Computed properties of CdSnNSb (P3m1)

This crystal was built from HgTiNSb (P3m1; itself made from InN by substitution) by replacing Hg by Cd, then replacing Ti by Sn.

PBE: plane-wave DFT (VASP), gave the structure
PET-OMat-S: machine-learned potential, relaxed for itself

Computing times, on virtual CPUs of a shared server
Method | k-points | One run
PBE (VASP) | 10×10×6 | 75 s on 1 CPU
MS2 (VASP) | 10×10×6 | 4 min on 2 CPUs
HSEsol (VASP) | 5×5×3 | 3.8 min on 6 CPUs
PET-OMat-S | n/a | under 1 s on 1 CPU
One run is the wall time to compute the 4-atom cell from scratch, at fixed geometry with those k-points, plus any analysis of its bands, orbitals and charges, which differs between methods.

The crystal is trigonal (P3m1). Its primitive cell in fractional coordinates:
a, b, c = 4.104, 4.104, 7.037 Å; α, β, γ = 90°, 90°, 120°
N 0 0 0.8744
Sn 0 0 0.5801
Sb 0.6667 0.3333 0.3664
Cd 0.6667 0.3333 0.9391

Cd has 3 N at 2.41 and 1 Sb at 3.01 Å; Sn has 1 N at 2.07 and 3 Sb at 2.81 Å.

Method | Formation energy (eV/atom) | Volume per atom (Å³) | Bulk modulus (GPa) | Highest TO phonon at Γ (cm⁻¹)
PBE | 0.382 | 25.66 | n/a | 529
PET-OMat-S | 0.353 | 25.65 | 47 | 533

It has no band gap in PBE.

At 0 K, PBE finds no imaginary vibration at the zone centre. In PBE it is unstable against its elements.